Computed properties of BaSrPt2Al2 (Pmm2)

This crystal was built from BaPtSb (P-6m2) by replacing Sb by Al, then making a 1 + 1 superlattice of Ba and Sr (10-10) planes.

We optimised the atoms and lattice with plane-wave PBEsol in VASP, keeping the symmetry. For comparison we relaxed it with the machine-learned potential PET-OMat-S.

Computing times, on virtual CPUs of a shared server
Method | k-points | One run
PBEsol (VASP) | 9×8×5 | 2.6 min on 1 CPU
r2SCAN (VASP) | 9×8×5 | 5.3 min on 2 CPUs
PET-OMat-S | n/a | under 1 s on 1 CPU
One run is the wall time to compute the 6-atom cell from scratch, at fixed geometry with those k-points, plus any analysis of its bands, orbitals and charges, which differs between methods.

The density of states is a broadened average over interpolated bands, and can be 20% or more from the value at the Fermi level itself.

The crystal is orthorhombic (Pmm2). Its primitive cell in extended XYZ format, in Å:
6
Lattice="4.2733 0 0 0 4.8283 0 0 0 7.418" pbc="T T T"
Al 0 2.414 2.443
Al 2.137 2.414 6.205
Sr 0 0 0.002
Ba 2.137 0 3.718
Pt 2.137 2.414 1.224
Pt 0 2.414 4.953

Method | Formation energy (eV/atom) | Volume per atom (Å³) | Bulk modulus (GPa) | Density of states within 0.4 eV of E_F (states/eV per atom)
PBEsol | −0.702 | 25.51 | n/a | 0.67
PET-OMat-S | −0.762 | 26.44 | 51 | n/a

It has no band gap in PBEsol.

At 0 K, PET-OMat-S finds no imaginary vibration in a supercell of 24 atoms.